Relaxed structures: Ti

The outermost plane of Ti on both faces of a (111) film of Ti was replaced by Nb, Mo or Ta. The film has 6 atoms in its cell. They relaxed, at the in-plane lattice that an earlier step gave it.

A (111) film of Ti, about 14 Å thick, relaxed in PBE (GPAW):
6
Lattice="2.9077 0 0 -1.4539 2.5181 0 0 0 24.8489" pbc="T T F"
Ti 0 1.679 6.605
Ti 1.454 0.839 8.825
Ti 0 0 11.243
Ti 0 1.679 13.606
Ti 1.454 0.839 16.023
Ti 0 0 18.244

A (111) film of Ti, about 14 Å thick, with Nb for the outermost Ti, relaxed in PBE (GPAW):
6
Lattice="2.9077 0 0 -1.4539 2.5181 0 0 0 24.6161" pbc="T T F"
Nb 0 1.679 6.349
Ti 1.454 0.839 8.766
Ti 0 0 11.082
Ti 0 1.679 13.534
Ti 1.454 0.839 15.85
Nb 0 0 18.267

A (111) film of Ti, about 14 Å thick, with Mo for the outermost Ti, relaxed in PBE (GPAW):
6
Lattice="2.9077 0 0 -1.4539 2.5181 0 0 0 24.6161" pbc="T T F"
Mo 0 1.679 6.471
Ti 1.454 0.839 8.766
Ti 0 0 11.072
Ti 0 1.679 13.544
Ti 1.454 0.839 15.85
Mo 0 0 18.145

A (111) film of Ti, about 14 Å thick, with Ta for the outermost Ti, relaxed in PBE (GPAW):
6
Lattice="2.9077 0 0 -1.4539 2.5181 0 0 0 24.6161" pbc="T T F"
Ta 0 1.679 6.367
Ti 1.454 0.839 8.75
Ti 0 0 11.088
Ti 0 1.679 13.529
Ti 1.454 0.839 15.866
Ta 0 0 18.249
